Relaxed structures: Au2In2SnSb

In Au2In2SnSb, every In atom was replaced by Cu, Pd or Ag. Each began in the structure of Au2In2SnSb, and the atoms and the lattice relaxed within its symmetry.

Au2In2SnSb (R3m), relaxed in rev-vdW-DF2 (VASP):
{"group": "R3m", "cell": {"a": 4.648, "c": 24.231}, "sites": [["Au", "3a", 0, 0, 0.5014], ["Au", "3a", 0, 0, 0.9973], ["In", "3a", 0, 0, 0.1246], ["In", "3a", 0, 0, 0.8756], ["Sb", "3a", 0, 0, 0.3806], ["Sn", "3a", 0, 0, 0.6205]]}

Au2In2SnSb (R3m), relaxed in SG4 (VASP):
{"group": "R3m", "cell": {"a": 4.605, "c": 23.616}, "sites": [["Au", "3a", 0, 0, 0.5007], ["Au", "3a", 0, 0, 0.9983], ["In", "3a", 0, 0, 0.1259], ["In", "3a", 0, 0, 0.875], ["Sb", "3a", 0, 0, 0.3797], ["Sn", "3a", 0, 0, 0.6205]]}

Au2In2SnSb (R3m), relaxed in r2SCAN+SOC (our DFT code):
{"group": "R3m", "cell": {"a": 4.626, "c": 23.928}, "sites": [["Au", "3a", 0, 0, 0.5014], ["Au", "3a", 0, 0, 0.9968], ["In", "3a", 0, 0, 0.1261], ["In", "3a", 0, 0, 0.8749], ["Sb", "3a", 0, 0, 0.381], ["Sn", "3a", 0, 0, 0.6199]]}

Au2In2SnSb (R3m), relaxed in LDA (SIESTA):
{"group": "R3m", "cell": {"a": 4.582, "c": 23.813}, "sites": [["Au", "3a", 0, 0, 0.501], ["Au", "3a", 0, 0, 0.9979], ["In", "3a", 0, 0, 0.1253], ["In", "3a", 0, 0, 0.8757], ["Sb", "3a", 0, 0, 0.3805], ["Sn", "3a", 0, 0, 0.6196]]}

Au2Cu2SnSb (R3m), unstable to distortion according to a learned potential, relaxed in PBEsol (our DFT code):
{"group": "R3m", "cell": {"a": 4.047, "c": 24.876}, "sites": [["Au", "3a", 0, 0, 0.5005], ["Au", "3a", 0, 0, 0.9995], ["Cu", "3a", 0, 0, 0.1171], ["Cu", "3a", 0, 0, 0.8823], ["Sb", "3a", 0, 0, 0.3931], ["Sn", "3a", 0, 0, 0.6075]]}

Au2Cu2SnSb (R3m), unstable to distortion according to a learned potential, relaxed in rev-vdW-DF2 (VASP):
{"group": "R3m", "cell": {"a": 4.091, "c": 25.184}, "sites": [["Au", "3a", 0, 0, 0.5007], ["Au", "3a", 0, 0, 0.9991], ["Cu", "3a", 0, 0, 0.118], ["Cu", "3a", 0, 0, 0.8815], ["Sb", "3a", 0, 0, 0.393], ["Sn", "3a", 0, 0, 0.6077]]}

Au2Cu2SnSb (R3m), unstable to distortion according to a learned potential, relaxed in SG4 (VASP):
{"group": "R3m", "cell": {"a": 4.046, "c": 24.773}, "sites": [["Au", "3a", 0, 0, 0.5004], ["Au", "3a", 0, 0, 0.9997], ["Cu", "3a", 0, 0, 0.1171], ["Cu", "3a", 0, 0, 0.8823], ["Sb", "3a", 0, 0, 0.3926], ["Sn", "3a", 0, 0, 0.6079]]}

Au2Cu2SnSb (R3m), unstable to distortion according to a learned potential, relaxed in r2SCAN+SOC (our DFT code):
{"group": "R3m", "cell": {"a": 4.115, "c": 24.533}, "sites": [["Au", "3a", 0, 0, 0.5005], ["Au", "3a", 0, 0, 0.9992], ["Cu", "3a", 0, 0, 0.1186], ["Cu", "3a", 0, 0, 0.8813], ["Sb", "3a", 0, 0, 0.3917], ["Sn", "3a", 0, 0, 0.6087]]}

Au2Cu2SnSb (R3m), unstable to distortion according to a learned potential, relaxed in HSE06 (our DFT code):
{"group": "R3m", "cell": {"a": 4.175, "c": 24.315}, "sites": [["Au", "3a", 0, 0, 0.5002], ["Au", "3a", 0, 0, 0.9999], ["Cu", "3a", 0, 0, 0.1181], ["Cu", "3a", 0, 0, 0.8817], ["Sb", "3a", 0, 0, 0.39], ["Sn", "3a", 0, 0, 0.6101]]}

Au2Cu2SnSb (R3m), unstable to distortion according to a learned potential, relaxed in LDA (SIESTA):
{"group": "R3m", "cell": {"a": 4.001, "c": 25.057}, "sites": [["Au", "3a", 0, 0, 0.0011], ["Au", "3a", 0, 0, 0.4994], ["Cu", "3a", 0, 0, 0.1199], ["Cu", "3a", 0, 0, 0.8799], ["Sb", "3a", 0, 0, 0.6067], ["Sn", "3a", 0, 0, 0.3931]]}

Au2Pd2SnSb (R3m), relaxed in PBEsol (our DFT code):
{"group": "R3m", "cell": {"a": 4.049, "c": 25.957}, "sites": [["Au", "3a", 0, 0, 0.5004], ["Au", "3a", 0, 0, 0.9995], ["Pd", "3a", 0, 0, 0.1103], ["Pd", "3a", 0, 0, 0.8894], ["Sb", "3a", 0, 0, 0.3938], ["Sn", "3a", 0, 0, 0.6066]]}

Au2Pd2SnSb (R3m), relaxed in rev-vdW-DF2 (VASP):
{"group": "R3m", "cell": {"a": 4.069, "c": 26.435}, "sites": [["Au", "3a", 0, 0, 0.5005], ["Au", "3a", 0, 0, 0.9992], ["Pd", "3a", 0, 0, 0.1102], ["Pd", "3a", 0, 0, 0.8898], ["Sb", "3a", 0, 0, 0.394], ["Sn", "3a", 0, 0, 0.6063]]}

Au2Pd2SnSb (R3m), relaxed in SG4 (VASP):
{"group": "R3m", "cell": {"a": 4.041, "c": 25.894}, "sites": [["Au", "3a", 0, 0, 0.5004], ["Au", "3a", 0, 0, 0.9996], ["Pd", "3a", 0, 0, 0.1103], ["Pd", "3a", 0, 0, 0.8892], ["Sb", "3a", 0, 0, 0.3936], ["Sn", "3a", 0, 0, 0.6069]]}

Au2Pd2SnSb (R3m), relaxed in r2SCAN+SOC (our DFT code):
{"group": "R3m", "cell": {"a": 4.09, "c": 25.95}, "sites": [["Au", "3a", 0, 0, 0.0006], ["Au", "3a", 0, 0, 0.4995], ["Pd", "3a", 0, 0, 0.1102], ["Pd", "3a", 0, 0, 0.8899], ["Sb", "3a", 0, 0, 0.6065], ["Sn", "3a", 0, 0, 0.3932]]}

Au2Pd2SnSb (R3m), relaxed in HSE06 (our DFT code):
{"group": "R3m", "cell": {"a": 4.037, "c": 26.649}, "sites": [["Au", "3a", 0, 0, 0.5003], ["Au", "3a", 0, 0, 0.9997], ["Pd", "3a", 0, 0, 0.1084], ["Pd", "3a", 0, 0, 0.8914], ["Sb", "3a", 0, 0, 0.3941], ["Sn", "3a", 0, 0, 0.606]]}

Au2Pd2SnSb (R3m), relaxed in LDA (SIESTA):
{"group": "R3m", "cell": {"a": 3.978, "c": 26.297}, "sites": [["Au", "3a", 0, 0, 0.0009], ["Au", "3a", 0, 0, 0.4994], ["Pd", "3a", 0, 0, 0.1113], ["Pd", "3a", 0, 0, 0.8885], ["Sb", "3a", 0, 0, 0.6059], ["Sn", "3a", 0, 0, 0.3939]]}

Au2Ag2SnSb (R3m), relaxed in PBEsol (our DFT code):
{"group": "R3m", "cell": {"a": 4.419, "c": 23.501}, "sites": [["Ag", "3a", 0, 0, 0.1238], ["Ag", "3a", 0, 0, 0.8752], ["Au", "3a", 0, 0, 0.5001], ["Au", "3a", 0, 0, 0.9999], ["Sb", "3a", 0, 0, 0.6159], ["Sn", "3a", 0, 0, 0.385]]}

Au2Ag2SnSb (R3m), relaxed in rev-vdW-DF2 (VASP):
{"group": "R3m", "cell": {"a": 4.476, "c": 23.682}, "sites": [["Ag", "3a", 0, 0, 0.1246], ["Ag", "3a", 0, 0, 0.8744], ["Au", "3a", 0, 0, 0], ["Au", "3a", 0, 0, 0.5], ["Sb", "3a", 0, 0, 0.6163], ["Sn", "3a", 0, 0, 0.3846]]}

Au2Ag2SnSb (R3m), relaxed in SG4 (VASP):
{"group": "R3m", "cell": {"a": 4.404, "c": 23.509}, "sites": [["Ag", "3a", 0, 0, 0.1232], ["Ag", "3a", 0, 0, 0.8759], ["Au", "3a", 0, 0, 0.5002], ["Au", "3a", 0, 0, 0.9998], ["Sb", "3a", 0, 0, 0.6158], ["Sn", "3a", 0, 0, 0.3851]]}

Au2Ag2SnSb (R3m), relaxed in r2SCAN+SOC (our DFT code):
{"group": "R3m", "cell": {"a": 4.459, "c": 23.615}, "sites": [["Ag", "3a", 0, 0, 0.1246], ["Ag", "3a", 0, 0, 0.8742], ["Au", "3a", 0, 0, 0.0003], ["Au", "3a", 0, 0, 0.5], ["Sb", "3a", 0, 0, 0.6161], ["Sn", "3a", 0, 0, 0.3848]]}

Au2Ag2SnSb (R3m), relaxed in HSE06 (our DFT code):
{"group": "R3m", "cell": {"a": 4.517, "c": 23.331}, "sites": [["Ag", "3a", 0, 0, 0.1262], ["Ag", "3a", 0, 0, 0.8751], ["Au", "3a", 0, 0, 0.0004], ["Au", "3a", 0, 0, 0.4996], ["Sb", "3a", 0, 0, 0.382], ["Sn", "3a", 0, 0, 0.6168]]}

Au2Ag2SnSb (R3m), relaxed in LDA (SIESTA):
{"group": "R3m", "cell": {"a": 4.401, "c": 23.42}, "sites": [["Ag", "3a", 0, 0, 0.1249], ["Ag", "3a", 0, 0, 0.8741], ["Au", "3a", 0, 0, 0.0003], ["Au", "3a", 0, 0, 0.4999], ["Sb", "3a", 0, 0, 0.6159], ["Sn", "3a", 0, 0, 0.3848]]}

Au2Pd2SnSb (R3m), held on the lattice of Au2In2SnSb, relaxed in r2SCAN (our DFT code):
{"group": "R3m", "cell": {"a": 4.624, "c": 24.113}, "sites": [["Au", "3a", 0, 0, 0.0014], ["Au", "3a", 0, 0, 0.4988], ["Pd", "3a", 0, 0, 0.1151], ["Pd", "3a", 0, 0, 0.8874], ["Sb", "3a", 0, 0, 0.6084], ["Sn", "3a", 0, 0, 0.3889]]}

Au2Pd2SnSb (R3m), held on the lattice of Au2In2SnSb, relaxed in PBEsol (our DFT code):
{"group": "R3m", "cell": {"a": 4.614, "c": 23.727}, "sites": [["Au", "3a", 0, 0, 0.0014], ["Au", "3a", 0, 0, 0.4988], ["Pd", "3a", 0, 0, 0.1176], ["Pd", "3a", 0, 0, 0.8852], ["Sb", "3a", 0, 0, 0.6095], ["Sn", "3a", 0, 0, 0.3875]]}

Au2Pd2SnSb (R3m), held on the lattice of Au2In2SnSb, relaxed in rev-vdW-DF2 (VASP):
{"group": "R3m", "cell": {"a": 4.649, "c": 24.231}, "sites": [["Au", "3a", 0, 0, 0.0016], ["Au", "3a", 0, 0, 0.4986], ["Pd", "3a", 0, 0, 0.1161], ["Pd", "3a", 0, 0, 0.8869], ["Sb", "3a", 0, 0, 0.6084], ["Sn", "3a", 0, 0, 0.3884]]}

Au2Pd2SnSb (R3m), held on the lattice of Au2In2SnSb, relaxed in SG4 (VASP):
{"group": "R3m", "cell": {"a": 4.605, "c": 23.627}, "sites": [["Au", "3a", 0, 0, 0.001], ["Au", "3a", 0, 0, 0.4991], ["Pd", "3a", 0, 0, 0.1181], ["Pd", "3a", 0, 0, 0.8841], ["Sb", "3a", 0, 0, 0.6104], ["Sn", "3a", 0, 0, 0.3872]]}

Au2Pd2SnSb (R3m), held on the lattice of Au2In2SnSb, relaxed in r2SCAN+SOC (our DFT code):
{"group": "R3m", "cell": {"a": 4.626, "c": 23.928}, "sites": [["Au", "3a", 0, 0, 0.0014], ["Au", "3a", 0, 0, 0.4988], ["Pd", "3a", 0, 0, 0.1164], ["Pd", "3a", 0, 0, 0.886], ["Sb", "3a", 0, 0, 0.6091], ["Sn", "3a", 0, 0, 0.3883]]}

Au2Pd2SnSb (R3m), held on the lattice of Au2In2SnSb, relaxed in HSE06 (our DFT code):
{"group": "R3m", "cell": {"a": 4.604, "c": 24.35}, "sites": [["Au", "3a", 0, 0, 0.5005], ["Au", "3a", 0, 0, 0.9993], ["Pd", "3a", 0, 0, 0.1114], ["Pd", "3a", 0, 0, 0.8871], ["Sb", "3a", 0, 0, 0.3913], ["Sn", "3a", 0, 0, 0.6103]]}

Au2Pd2SnSb (R3m), held on the lattice of Au2In2SnSb, relaxed in LDA (SIESTA):
{"group": "R3m", "cell": {"a": 4.582, "c": 23.813}, "sites": [["Au", "3a", 0, 0, 0.5015], ["Au", "3a", 0, 0, 0.9984], ["Pd", "3a", 0, 0, 0.114], ["Pd", "3a", 0, 0, 0.8832], ["Sb", "3a", 0, 0, 0.3904], ["Sn", "3a", 0, 0, 0.6125]]}
